Computed properties of LiHgI3 (C2/m)

This crystal was derived from NaHgI3 (C2/m) by replacing Na by Li.

Method
The geometry is from r2SCAN (our DFT code, 500 eV cutoff) under symmetry constraints. Single-point runs followed with the hybrid HSE06 (VASP). Values from PBEsol (our DFT code) follow a separate relaxation.

Computing times, on virtual CPUs of a shared Intel Xeon server
Method | k-points | One run
r2SCAN (our DFT code) | 5×3×5 | 3.1 min on 1 CPU
PBEsol (our DFT code) | 5×3×5 | 1.9 min on 1 CPU
LMBJ (VASP) | 5×3×5 | not given
PBE0-1/3 (our DFT code) | 3×2×3 | 2.2 min on 2 CPUs
HSE06 (VASP) | 3×2×3 | not given
One run is the wall time to compute the 10-atom cell from scratch, at fixed geometry with those k-points, plus any analysis of its bands, orbitals and charges, which differs between methods.

Spin-orbit coupling is left out of the properties listed below, though the crystal holds Hg and I. The formation energy's elemental references include the I2 molecule.

Structure
The crystal is monoclinic (C2/m). Its primitive cell in JSON:
{"lattice_angstrom": [[0.0, 4.4823, 0.0], [-1.804, 0.0, 8.5378], [9.5357, -2.2412, -0.0834]], "species": ["Li", "Li", "I", "I", "I", "I", "I", "I", "Hg", "Hg"], "fractional": [[0.1687, 0.3211, 0.3373], [0.8313, 0.6789, 0.6627], [0.9981, 0.7493, 0.9962], [0.0019, 0.2507, 0.0038], [0.322, 0.8889, 0.6439], [0.678, 0.1111, 0.3561], [0.3294, 0.4357, 0.6587], [0.6706, 0.5643, 0.3413], [0.4057, 0.1899, 0.8114], [0.5943, 0.8101, 0.1886]]}

Properties
Property | r2SCAN | HSE06 | PBEsol
Band gap (eV) | 1.79 | 2.33 | 1.35
Formation energy (eV/atom) | −0.890 | n/a | −0.834
Volume per atom (Å³) | 36.42 | n/a | 34.41
Bulk modulus (GPa) | n/a | n/a | 16

In r2SCAN the gap is direct; the valence edge is mainly I p; the conduction edge is mainly Hg s and I p. PBE0-1/3 typically makes a semiconductor's gap 1.1 eV too wide. The hybrid PBE0-1/3 in our DFT code disagrees on the band gap, giving 3.58 eV.

Stability
At 0 K, r2SCAN finds a vibration that is very soft or unstable.